Crystal record: SrCaIn2Sn8 (C2/m)

SrCaIn2Sn8 was modelled from SrInSn4 (Immm) by replacing 50% of the Sr by Ca in an ordered pattern.

We optimised the atoms and lattice with plane-wave PBEsol, keeping the symmetry. For comparison we relaxed it with the hybrid HSE06, r2SCAN and the hybrid HISS.

Computing times, on virtual CPUs of a shared Intel Xeon server
Method | k-points | One run
PBEsol | 6×6×5 | 2.9 min on 2 CPUs
r2SCAN | 6×6×5 | 3.3 min on 2 CPUs
HISS | 6×6×5 | 3.2 min on 16 CPUs
HSE06 | 6×6×5 | 3.1 min on 16 CPUs
One run is the wall time to compute the 12-atom cell from scratch, at fixed geometry with those k-points, plus any analysis of its bands, orbitals and charges, which differs between methods.

PBEsol: This metal's shear constants change too much with the k-mesh or smearing to give. HSE06 tends to make a metal's bands too wide and its moments too large, so a GGA is often nearer to measurement. HISS tends to make a metal's bands too wide and its moments too large, so a GGA is often nearer to measurement. HISS is a doubly range-separated hybrid on PBE, with exact exchange only at middle range. The density of states is a broadened average over interpolated bands, and can be 20% or more from the value at the Fermi level itself.

Property | Method and value
Formation energy (eV/atom) | PBEsol gives −0.300, HSE06 gives −0.217, r2SCAN gives −0.241
Volume per atom (Å³) | PBEsol gives 27.60, HSE06 gives 28.76, r2SCAN gives 28.78, HISS gives 28.65
Bulk modulus (GPa) | PBEsol gives 43, r2SCAN gives 40
Density of states within 0.4 eV of E_F (states/eV per atom) | PBEsol gives 0.45, HSE06 gives 0.36, r2SCAN gives 0.40, HISS gives 0.34

It has no band gap in PBEsol. It has none in HISS or HSE06 either. The machine-learned potential PET-OMat-S has no result, as it relaxes the crystal to another structure.

At 0 K, PBEsol finds no imaginary vibration at the zone centre. Its PBEsol energy of mixing from SrInSn4 and CaInSn4 in the Immm structure is +4 meV/atom.

The crystal is monoclinic (C2/m). Its primitive cell in extended XYZ format, in Å:
12
Lattice="-2.2746 3.4265 5.2661 2.2746 -3.4265 5.2661 4.6019 6.8935 0" pbc="T T T"
Ca 0 0 0
Sr 2.301 3.447 5.266
In 2.309 -0.012 5.266
In 2.293 6.905 5.266
Sn -0.01 1.494 3.576
Sn 2.325 4.946 8.817
Sn 2.277 1.948 1.715
Sn 4.612 5.4 6.956
Sn 2.277 1.948 8.817
Sn 4.612 5.4 3.576
Sn -0.01 1.494 6.956
Sn 2.325 4.946 1.715